Ni9AuSn2 (P-3m1)

The starting structure is that of Ni3Sn (Fm-3m), with 1/3 of the Sn replaced by Au in one ordered arrangement.

How was it computed?
We optimised the atoms and lattice with plane-wave PBEsol in our DFT code, keeping the symmetry. We then ran the hybrid HSE06 (our DFT code) and r2SCAN (VASP) on the result. For comparison we relaxed it with the machine-learned potential MACE-MPA-0.

Computing times, on virtual CPUs of a shared AMD EPYC server
Method | k-points | One run
PBEsol (our DFT code) | 9×9×3 | 42 s on 1 CPU
r2SCAN (VASP) | 9×9×3 | not given
HSE06 (our DFT code) | 9×9×3 | 83 s on 8 CPUs
HSE12s (our DFT code) | 9×9×3 | 89 s on 8 CPUs
MACE-MPA-0 | n/a | under 1 s on 1 CPU
One run is the wall time to compute the 12-atom cell from scratch, at fixed geometry with those k-points, plus any analysis of its bands, orbitals and charges, which differs between methods.

A machine-learned potential finds that this structure, once disturbed, distorts and gains at least 44 meV per atom. The properties listed below are for a state with no moment on Ni. HSE06 tends to make a metal's bands too wide and its moments too large, so a GGA is often nearer to measurement. The density of states is a broadened average over interpolated bands, and can be 20% or more from the value at the Fermi level itself.

Where are the atoms?
The crystal is trigonal (P-3m1). Its primitive cell in extended XYZ format, in Å:
12
Lattice="4.1158 0 0 -2.0579 3.5644 0 0 0 10.1015" pbc="T T T"
Ni 0 0 5.051
Ni 0 2.376 5.894
Ni 2.058 1.188 4.207
Ni 2.058 1.188 1.625
Ni 0 0 2.533
Ni 0 2.376 0.864
Ni 0 2.376 8.476
Ni 2.058 1.188 9.238
Ni 0 0 7.569
Sn 2.058 1.188 6.74
Sn 0 2.376 3.362
Au 0 0 0

What does the calculation predict?
Method | Formation energy (eV/atom) | Volume per atom (Å³) | Density of states within 0.4 eV of E_F (states/eV per atom)
PBEsol | −0.063 | 12.35 | 1.24
HSE06 | n/a | n/a | 0.57
MACE-MPA-0 | −0.028 | 12.91 | n/a
r2SCAN | n/a | n/a | 1.10

It has no band gap in PBEsol, and the states at the Fermi level are mainly Ni d. It has none in HSE06 or HSE12s either.

What is known of its stability?
At 0 K, MACE-MPA-0 finds it unstable against strain.